Tetragonal YZrNb2Ge2 from first principles

YZrNb2Ge2 was built from YScNb2Ge2 (P4mm) by replacing Sc by Zr.

Method
The geometry is from r2SCAN (our DFT code, 500 eV cutoff) under symmetry constraints. Values from the hybrid HSE06 (our DFT code) follow a separate relaxation.

Computing times, on virtual CPUs of a shared AMD EPYC server
Method | k-points | One run
r2SCAN (our DFT code) | 9×9×5 | 49 s on 1 CPU
SCAN (VASP) | 9×9×5 | not given
HSE06 (our DFT code) | 7×7×4 | 94 s on 2 CPUs
HSEsol (our DFT code) | 7×7×4 | 87 s on 2 CPUs
PBEsol+DMFT (w2dynamics) | 10×10×6 | not given
One run is the wall time to compute the 6-atom cell from scratch, at fixed geometry with those k-points, plus any analysis of its bands, orbitals and charges, which differs between methods. DMFT's k-points and times are for primitive cells, which can have fewer atoms, and one run covers its bands and all the iterations of its loop.

The plasma energy is the unscreened one, from the bands' slopes on the Fermi surface, which was sampled on a fine grid of its own, and not on the k-mesh. It is not the plasmon's energy, which is shifted by transitions between bands. Among metals that have been measured, Drude fits to optical data mostly come within 10% of such values for simple and noble metals. They are up to about 40% lower for transition metals and their compounds, and lower still for strongly correlated ones. The mean over directions is a root mean square. The resistivity is only the part that phonons cause in a perfect, ordered crystal, by the Boltzmann equation with harmonic phonons and no thermal expansion. In tests, half of 74 compounds measured 1.1 to 2 times r2SCAN's value, or 1.2 to 2.1 times PBEsol's, in part from their defects. A quarter measured more, carbides often several times as much, and a few about a third less than was computed. The mean over directions is the inverse of the mean conductivity, and is near a polycrystal's value. HSE06 tends to make a metal's bands too wide and its moments too large, so a GGA is often nearer to measurement.

Structure
The crystal is tetragonal (P4mm). Its primitive cell in extended XYZ format, in Å:
6
Lattice="3.9371 0 0 0 3.9371 0 0 0 7.7063" pbc="T T T"
Zr 1.969 1.969 2.271
Ge 0 0 2.951
Ge 1.969 1.969 6.87
Y 0 0 0.043
Nb 1.969 0 4.911
Nb 0 1.969 4.911

Properties
Method | Formation energy (eV/atom) | Volume per atom (Å³) | Resistivity from phonons at 300 K (mean over directions), in μΩ cm | Drude plasma energy (mean over directions), in eV
r2SCAN | −0.726 | 19.91 | 40.0 | 3.49
HSE06 | −0.760 | 19.74 | n/a | n/a

It has no band gap in r2SCAN, and the states at the Fermi level are mainly Nb d and Zr d. It has none in HSE06 or HSEsol either. Dynamical mean-field theory (PBEsol+DMFT in w2dynamics; U = 3 eV and J = 0.48 eV on Nb d) describes the paramagnet at 600 K. Such results depend on U and J. The paramagnet is a Fermi liquid. It has a mass enhancement of 1.0 and no large unscreened d moment.

Stability
At 0 K, r2SCAN finds no imaginary vibration in a supercell of 108 atoms, though PBEsol in our DFT code finds almost no stiffness against one strain.